Crystal record: Mg4RuZn3 (P4/mmm)

Mg4RuZn3 was modelled from Sc4RuAg3 (P4/mmm) by replacing Sc by Mg, then replacing Ag by Zn.

Structure relaxed by r2SCAN in the program VASP. Relaxed separately: the machine-learned potential PET-OMat-S and BEEF-vdW (VASP).

Computing times, on virtual CPUs of a shared Intel Xeon server
Method | k-points | One run
r2SCAN (VASP) | 11×11×3 | not given
BEEF-vdW (VASP) | 11×11×3 | not given
PET-OMat-S | n/a | under 1 s on 1 CPU
PBEsol+DMFT (w2dynamics) | 10×10×4 | 5.7 min on 8 CPUs
One run is the wall time to compute the 8-atom cell from scratch, at fixed geometry with those k-points, plus any analysis of its bands, orbitals and charges, which differs between methods. DMFT's k-points and times are for primitive cells, which can have fewer atoms, and one run covers its bands and all the iterations of its loop.

BEEF-vdW is a GGA with nonlocal correlation for dispersion forces, fitted with surface chemistry in mind. The density of states is a broadened average over interpolated bands, and can be 20% or more from the value at the Fermi level itself.

The crystal is tetragonal (P4/mmm). Its primitive cell in extended XYZ format, in Å:
8
Lattice="3.3026 0 0 0 3.3026 0 0 0 12.2356" pbc="T T T"
Mg 0 0 1.356
Mg 0 0 10.879
Mg 0 0 4.542
Mg 0 0 7.694
Ru 1.651 1.651 0
Zn 1.651 1.651 6.118
Zn 1.651 1.651 2.836
Zn 1.651 1.651 9.399

At 0 K, PET-OMat-S finds a vibration that is very soft or unstable.

Formation energy (eV/atom): r2SCAN gives −0.053, PET-OMat-S gives −0.051, BEEF-vdW gives −0.070
Volume per atom (Å³): r2SCAN gives 16.68, PET-OMat-S gives 17.32, BEEF-vdW gives 17.62
Bulk modulus (GPa): PET-OMat-S gives 58
Density of states at E_F (states/eV per atom): r2SCAN gives 0.38, BEEF-vdW gives 0.43

It has no band gap in r2SCAN. Dynamical mean-field theory (PBEsol+DMFT in w2dynamics; U = 4.7 eV and J = 0.62 eV on Ru d) describes the paramagnet at 600 K. Such results depend on U and J. The paramagnet is a Fermi liquid. It has a mass enhancement of 1.1 and no large unscreened d moment.